Relaxed structures: Cd3Hg2Te5

Films of Cd3Hg2Te5 with (100) faces were cut to different thicknesses. Each has the bulk's composition, and bare surfaces. Indices refer to the conventional cell of the ordered crystal (I-4m2). On the cubic axes of the simpler crystal in which Cd and Hg aren't told apart, (100) is of the type {110}. The in-plane lattice was held at the bulk's, and all atoms relaxed.

Cd3Hg2Te5 (I-4m2), relaxed in PBEsol (Quantum ESPRESSO):
{"group": "I-4m2", "cell": {"a": 4.62, "c": 32.383}, "sites": [["Cd", "2b", 0, 0, 0.5], ["Cd", "4e", 0, 0, 0.0997], ["Hg", "4e", 0, 0, 0.3002], ["Te", "2c", 0, 0.5, 0.25], ["Te", "4f", 0, 0.5, 0.0498], ["Te", "4f", 0, 0.5, 0.6494]]}

The (100) surface of Cd3Hg2Te5 (I-4m2), 4.6 Å film, relaxed in PBEsol (Quantum ESPRESSO):
20
Lattice="4.6198 0 0 0 32.3833 0 0 0 15.3063" pbc="T T F"
Te 0 1.402 6.218
Te 0 7.813 6.24
Te 0 14.386 6.228
Te 0 20.777 6.194
Te 0 27.306 6.291
Cd 2.31 0.271 7.283
Hg 2.31 6.655 7.299
Cd 2.31 13.234 7.267
Cd 2.31 19.649 7.267
Hg 2.31 26.136 7.327
Cd 0 3.457 8.039
Hg 0 9.945 7.979
Cd 0 16.463 8.023
Hg 0 22.847 8.008
Cd 0 29.426 8.039
Te 2.31 11.115 9.015
Te 2.31 4.585 9.112
Te 2.31 17.594 9.089
Te 2.31 24.004 9.066
Te 2.31 30.577 9.078

The (100) surface of Cd3Hg2Te5 (I-4m2), 6.9 Å film, relaxed in PBEsol (Quantum ESPRESSO):
30
Lattice="4.6198 0 0 0 32.3833 0 0 0 17.6125" pbc="T T F"
Te 0 1.626 6.314
Te 0 8.11 6.305
Te 0 14.595 6.315
Te 0 21.036 6.279
Te 0 27.521 6.327
Cd 2.31 0.275 7.017
Hg 2.31 6.755 7.016
Cd 2.31 13.245 7.023
Cd 2.31 19.684 6.985
Hg 2.31 26.171 7.051
Cd 0 2.939 8.806
Te 2.31 4.621 8.806
Hg 0 9.394 8.806
Te 2.31 11.115 8.806
Cd 0 15.908 8.806
Te 2.31 17.587 8.806
Hg 0 22.283 8.806
Te 2.31 24.01 8.806
Cd 0 28.852 8.806
Te 2.31 30.53 8.806
Cd 2.31 0.275 10.595
Hg 2.31 6.755 10.597
Cd 2.31 13.245 10.59
Cd 2.31 19.684 10.627
Hg 2.31 26.171 10.562
Te 0 1.626 11.299
Te 0 8.11 11.308
Te 0 14.595 11.297
Te 0 21.036 11.333
Te 0 27.521 11.286

The (100) surface of Cd3Hg2Te5 (I-4m2), 9.2 Å film, relaxed in PBEsol (Quantum ESPRESSO):
40
Lattice="4.6198 0 0 0 32.3833 0 0 0 19.9188" pbc="T T F"
Te 0 1.585 6.238
Te 0 8.032 6.244
Te 0 20.981 6.225
Te 0 14.565 6.267
Te 0 27.503 6.262
Cd 2.31 0.34 7.132
Hg 2.31 6.765 7.144
Cd 2.31 19.744 7.147
Cd 2.31 13.312 7.153
Hg 2.31 26.243 7.156
Hg 0 22.546 8.525
Cd 0 3.098 8.576
Hg 0 9.577 8.552
Cd 0 16.049 8.624
Cd 0 29 8.61
Te 2.31 11.194 8.935
Te 2.31 30.615 8.927
Te 2.31 4.693 8.97
Te 2.31 17.66 8.962
Te 2.31 24.141 8.954
Te 0 20.885 10.949
Te 0 1.468 10.957
Te 0 7.949 10.965
Te 0 14.423 10.992
Te 0 27.386 10.983
Cd 2.31 12.809 11.309
Cd 2.31 19.29 11.343
Cd 2.31 32.241 11.295
Hg 2.31 6.354 11.394
Hg 2.31 25.768 11.366
Cd 0 3.552 12.772
Hg 0 10.052 12.763
Cd 0 16.532 12.787
Hg 0 22.956 12.774
Cd 0 29.503 12.766
Te 2.31 4.789 13.693
Te 2.31 11.311 13.656
Te 2.31 17.777 13.681
Te 2.31 24.223 13.675
Te 2.31 30.756 13.652
